Li2PbSi (F-43m)

Li2PbSi was derived from Li2ZnSi (F-43m) by replacing Zn by Pb.

r2SCAN: meta-GGA DFT (VASP), gave the structure
PBEsol: plane-wave DFT (VASP), relaxed for itself
PET-OMAD-S: machine-learned potential, relaxed for itself
mTASK: meta-GGA DFT (VASP), at the r2SCAN geometry

Computing times, on virtual CPUs of a shared Intel Xeon server
Method | k-points | One run
r2SCAN (VASP) | 12×12×12 | not given
r2SCAN (GPAW) | 12×12×12 | 3.1 min on 2 CPUs
PBEsol (VASP) | 12×12×12 | not given
rSCAN (GPAW) | 12×12×12 | 3.2 min on 2 CPUs
mTASK (VASP) | 12×12×12 | not given
HSE06 (VASP) | 7×7×7 | not given
PET-OMAD-S | n/a | under 1 s on 1 CPU
One run is the wall time to compute the 4-atom cell from scratch, at fixed geometry with those k-points, plus any analysis of its bands, orbitals and charges, which differs between methods.

A machine-learned potential finds that this structure, once disturbed, distorts and gains at least 62 meV per atom. The Fermi velocity is from interpolated bands, which at times puts it 10 to 20% too low. mTASK is a more strongly nonlocal form of the meta-GGA TASK, made for the gaps of low-dimensional materials. The density of states is a broadened average over interpolated bands, and can be 20% or more from the value at the Fermi level itself.

Property | r2SCAN | PBEsol | PET-OMAD-S | mTASK
Formation energy (eV/atom) | 0.026 | −0.002 | 0.013 | n/a
Volume per atom (Å³) | 20.43 | 19.95 | 20.26 | n/a
Density of states at E_F (states/eV per atom) | 0.31 | 0.35 | n/a | 0.22
Highest phonon at Γ (cm⁻¹) | n/a | 269 | 247 | n/a
Mean Fermi velocity (10⁵ m/s) | 6.0 | 6.0 | n/a | 5.6

It has no band gap in r2SCAN.

At 0 K, PBEsol finds no imaginary vibration at the zone centre, though local-orbital vdW-DF-cx in the program SIESTA finds it unstable against strain. In r2SCAN it is unstable against its elements.

{"space_group": "F-43m (No. 216)", "abc_angstrom": [6.888, 6.888, 6.888], "angles": [90, 90, 90], "sites": [["Li", "4a", 0, 0, 0], ["Li", "4c", 0.25, 0.25, 0.25], ["Si", "4d", 0.25, 0.25, 0.75], ["Pb", "4b", 0, 0, 0.5]]}